Relaxed structures: Ca3YAl8

In Ca3YAl8, one Ca atom in 9 (next to 12 Al and 4 Ca) was replaced by Na, Sc or Ti. All runs used one cell of 36 atoms, in which the atoms and the lattice relaxed.

Ca3YAl8 (P3m1), relaxed in r2SCAN+D3(BJ):
{"group": "P3m1", "cell": {"a": 5.609, "c": 9.025}, "sites": [["Al", "1c", "2/3", "1/3", 0.0675], ["Al", "1c", "2/3", "1/3", 0.569], ["Al", "3d", 0.0092, 0.5046, 0.8201], ["Al", "3d", 0.326, 0.163, 0.3142], ["Ca", "1a", 0, 0, 0.6337], ["Ca", "1a", 0, 0, 0.9999], ["Ca", "1b", "1/3", "2/3", 0.5019], ["Y", "1b", "1/3", "2/3", 0.1353]]}

Ca3YAl8 (P3m1), relaxed in HSE06:
{"group": "P3m1", "cell": {"a": 5.663, "c": 9.114}, "sites": [["Al", "1b", "1/3", "2/3", 0.0676], ["Al", "1b", "1/3", "2/3", 0.5691], ["Al", "3d", 0.1628, 0.3255, 0.3133], ["Al", "3d", 0.505, 0.01, 0.8207], ["Ca", "1a", 0, 0, 0.6335], ["Ca", "1a", 0, 0, 0.9999], ["Ca", "1c", "2/3", "1/3", 0.5019], ["Y", "1c", "2/3", "1/3", 0.1358]]}

Na substituting for Ca (next to 12 Al and 4 Ca) in Ca3YAl8 (P3m1), 1 in 9, relaxed in r2SCAN:
{"group": "P31m", "cell": {"a": 9.764, "c": 9.08}, "sites": [["Al", "3c", 0, 0.163, 0.3112], ["Al", "3c", 0, 0.3329, 0.0669], ["Al", "3c", 0, 0.3352, 0.5692], ["Al", "3c", 0, 0.5049, 0.8206], ["Al", "6d", 0.1629, 0.8282, 0.8207], ["Al", "6d", 0.1699, 0.5035, 0.3151], ["Ca", "1a", 0, 0, 0.9932], ["Ca", "2b", "1/3", "2/3", 0.0014], ["Ca", "2b", "1/3", "2/3", 0.634], ["Ca", "3c", 0, 0.6718, 0.5036], ["Na", "1a", 0, 0, 0.6297], ["Y", "3c", 0, 0.6674, 0.1357]]}

Na substituting for Ca (next to 12 Al and 4 Ca) in Ca3YAl8 (P3m1), 1 in 9, relaxed in PBEsol:
{"group": "P31m", "cell": {"a": 9.713, "c": 9.034}, "sites": [["Al", "3c", 0, 0.4951, 0.1791], ["Al", "3c", 0, 0.6646, 0.4308], ["Al", "3c", 0, 0.667, 0.9329], ["Al", "3c", 0, 0.8372, 0.6891], ["Al", "6d", 0.1629, 0.3351, 0.179], ["Al", "6d", 0.1703, 0.6664, 0.6851], ["Ca", "1a", 0, 0, 0.0068], ["Ca", "2b", "1/3", "2/3", 0.3662], ["Ca", "2b", "1/3", "2/3", 0.9985], ["Ca", "3c", 0, 0.3281, 0.4965], ["Na", "1a", 0, 0, 0.3706], ["Y", "3c", 0, 0.3325, 0.8643]]}

Na substituting for Ca (next to 12 Al and 4 Ca) in Ca3YAl8 (P3m1), 1 in 9, relaxed in r2SCAN+D3(BJ):
{"group": "P31m", "cell": {"a": 9.706, "c": 9.017}, "sites": [["Al", "3c", 0, 0.163, 0.3117], ["Al", "3c", 0, 0.3329, 0.0669], ["Al", "3c", 0, 0.335, 0.5692], ["Al", "3c", 0, 0.5049, 0.8203], ["Al", "6d", 0.1628, 0.8283, 0.8204], ["Al", "6d", 0.17, 0.5036, 0.3153], ["Ca", "1a", 0, 0, 0.9933], ["Ca", "2b", "1/3", "2/3", 0.0013], ["Ca", "2b", "1/3", "2/3", 0.634], ["Ca", "3c", 0, 0.6717, 0.5036], ["Na", "1a", 0, 0, 0.6297], ["Y", "3c", 0, 0.6674, 0.1356]]}

Na substituting for Ca (next to 12 Al and 4 Ca) in Ca3YAl8 (P3m1), 1 in 9, relaxed in HSE06:
{"group": "P31m", "cell": {"a": 9.797, "c": 9.108}, "sites": [["Al", "3c", 0, 0.1628, 0.3103], ["Al", "3c", 0, 0.3328, 0.0669], ["Al", "3c", 0, 0.3354, 0.5697], ["Al", "3c", 0, 0.5052, 0.8211], ["Al", "6d", 0.1626, 0.8278, 0.8211], ["Al", "6d", 0.1701, 0.5038, 0.3146], ["Ca", "1a", 0, 0, 0.9919], ["Ca", "2b", "1/3", "2/3", 0.0012], ["Ca", "2b", "1/3", "2/3", 0.6339], ["Ca", "3c", 0, 0.6725, 0.5039], ["Na", "1a", 0, 0, 0.6294], ["Y", "3c", 0, 0.6676, 0.1362]]}

Sc substituting for Ca (next to 12 Al and 4 Ca) in Ca3YAl8 (P3m1), 1 in 9, relaxed in r2SCAN:
{"group": "P31m", "cell": {"a": 9.72, "c": 9.06}, "sites": [["Al", "3c", 0, 0.1608, 0.322], ["Al", "3c", 0, 0.3274, 0.5692], ["Al", "3c", 0, 0.3338, 0.0668], ["Al", "3c", 0, 0.5045, 0.819], ["Al", "6d", 0.1595, 0.8318, 0.8175], ["Al", "6d", 0.17, 0.5024, 0.3134], ["Ca", "1a", 0, 0, 0.0033], ["Ca", "2b", "1/3", "2/3", 0.6323], ["Ca", "2b", "1/3", "2/3", 0.9979], ["Ca", "3c", 0, 0.6668, 0.5024], ["Sc", "1a", 0, 0, 0.638], ["Y", "3c", 0, 0.6663, 0.135]]}

Sc substituting for Ca (next to 12 Al and 4 Ca) in Ca3YAl8 (P3m1), 1 in 9, relaxed in PBEsol:
{"group": "P31m", "cell": {"a": 9.67, "c": 9.011}, "sites": [["Al", "3c", 0, 0.4953, 0.1809], ["Al", "3c", 0, 0.6665, 0.9329], ["Al", "3c", 0, 0.6724, 0.4308], ["Al", "3c", 0, 0.8393, 0.6786], ["Al", "6d", 0.1594, 0.3278, 0.1823], ["Al", "6d", 0.1704, 0.6676, 0.6866], ["Ca", "1a", 0, 0, 0.997], ["Ca", "2b", "1/3", "2/3", 0.0021], ["Ca", "2b", "1/3", "2/3", 0.3678], ["Ca", "3c", 0, 0.3332, 0.4978], ["Sc", "1a", 0, 0, 0.3619], ["Y", "3c", 0, 0.3338, 0.865]]}

Sc substituting for Ca (next to 12 Al and 4 Ca) in Ca3YAl8 (P3m1), 1 in 9, relaxed in r2SCAN+D3(BJ):
{"group": "P31m", "cell": {"a": 9.664, "c": 8.997}, "sites": [["Al", "3c", 0, 0.1608, 0.6781], ["Al", "3c", 0, 0.3276, 0.4308], ["Al", "3c", 0, 0.3337, 0.9332], ["Al", "3c", 0, 0.5045, 0.1812], ["Al", "6d", 0.1595, 0.8318, 0.1825], ["Al", "6d", 0.1701, 0.5025, 0.6863], ["Ca", "1a", 0, 0, 0.9968], ["Ca", "2b", "1/3", "2/3", 0.0022], ["Ca", "2b", "1/3", "2/3", 0.3676], ["Ca", "3c", 0, 0.6666, 0.4977], ["Sc", "1a", 0, 0, 0.3623], ["Y", "3c", 0, 0.6663, 0.8651]]}

Sc substituting for Ca (next to 12 Al and 4 Ca) in Ca3YAl8 (P3m1), 1 in 9, relaxed in HSE06:
{"group": "P31m", "cell": {"a": 9.751, "c": 9.088}, "sites": [["Al", "3c", 0, 0.4949, 0.1807], ["Al", "3c", 0, 0.6658, 0.9334], ["Al", "3c", 0, 0.673, 0.4305], ["Al", "3c", 0, 0.8395, 0.6774], ["Al", "6d", 0.1589, 0.3271, 0.1823], ["Al", "6d", 0.1702, 0.6678, 0.6875], ["Ca", "1a", 0, 0, 0.9961], ["Ca", "2b", "1/3", "2/3", 0.0026], ["Ca", "2b", "1/3", "2/3", 0.3681], ["Ca", "3c", 0, 0.3333, 0.4977], ["Sc", "1a", 0, 0, 0.3608], ["Y", "3c", 0, 0.3338, 0.8647]]}

Ti substituting for Ca (next to 12 Al and 4 Ca) in Ca3YAl8 (P3m1), 1 in 9, relaxed in r2SCAN:
{"group": "P31m", "cell": {"a": 9.68, "c": 9.043}, "sites": [["Al", "3c", 0, 0.4956, 0.1819], ["Al", "3c", 0, 0.6654, 0.9343], ["Al", "3c", 0, 0.6765, 0.4306], ["Al", "3c", 0, 0.8406, 0.6738], ["Al", "6d", 0.1578, 0.3241, 0.1841], ["Al", "6d", 0.1695, 0.6681, 0.6865], ["Ca", "1a", 0, 0, 0.9972], ["Ca", "2b", "1/3", "2/3", 0.0032], ["Ca", "2b", "1/3", "2/3", 0.3684], ["Ca", "3c", 0, 0.3321, 0.4968], ["Ti", "1a", 0, 0, 0.3594], ["Y", "3c", 0, 0.3336, 0.8648]]}

Ti substituting for Ca (next to 12 Al and 4 Ca) in Ca3YAl8 (P3m1), 1 in 9, relaxed in PBEsol:
{"group": "P31m", "cell": {"a": 9.632, "c": 8.994}, "sites": [["Al", "3c", 0, 0.1595, 0.3253], ["Al", "3c", 0, 0.3238, 0.5694], ["Al", "3c", 0, 0.3342, 0.0661], ["Al", "3c", 0, 0.5047, 0.8183], ["Al", "6d", 0.1578, 0.8334, 0.8161], ["Al", "6d", 0.1699, 0.5018, 0.3136], ["Ca", "1a", 0, 0, 0.0024], ["Ca", "2b", "1/3", "2/3", 0.6315], ["Ca", "2b", "1/3", "2/3", 0.9969], ["Ca", "3c", 0, 0.6679, 0.5031], ["Ti", "1a", 0, 0, 0.641], ["Y", "3c", 0, 0.6663, 0.1351]]}

Ti substituting for Ca (next to 12 Al and 4 Ca) in Ca3YAl8 (P3m1), 1 in 9, relaxed in r2SCAN+D3(BJ):
{"group": "P31m", "cell": {"a": 9.623, "c": 8.98}, "sites": [["Al", "3c", 0, 0.1594, 0.3262], ["Al", "3c", 0, 0.3238, 0.5694], ["Al", "3c", 0, 0.3345, 0.0658], ["Al", "3c", 0, 0.5044, 0.8179], ["Al", "6d", 0.1579, 0.8336, 0.8158], ["Al", "6d", 0.1696, 0.5015, 0.3138], ["Ca", "1a", 0, 0, 0.003], ["Ca", "2b", "1/3", "2/3", 0.6316], ["Ca", "2b", "1/3", "2/3", 0.9967], ["Ca", "3c", 0, 0.6676, 0.5032], ["Ti", "1a", 0, 0, 0.6402], ["Y", "3c", 0, 0.6664, 0.1351]]}

Ti substituting for Ca (next to 12 Al and 4 Ca) in Ca3YAl8 (P3m1), 1 in 9, relaxed in HSE06:
{"group": "P31m", "cell": {"a": 9.706, "c": 9.069}, "sites": [["Al", "3c", 0, 0.4949, 0.1817], ["Al", "3c", 0, 0.6646, 0.9349], ["Al", "3c", 0, 0.6772, 0.4302], ["Al", "3c", 0, 0.8412, 0.6723], ["Al", "6d", 0.157, 0.323, 0.1843], ["Al", "6d", 0.1696, 0.6684, 0.6874], ["Ca", "1a", 0, 0, 0.9964], ["Ca", "2b", "1/3", "2/3", 0.0039], ["Ca", "2b", "1/3", "2/3", 0.369], ["Ca", "3c", 0, 0.3321, 0.4967], ["Ti", "1a", 0, 0, 0.3572], ["Y", "3c", 0, 0.3337, 0.8643]]}
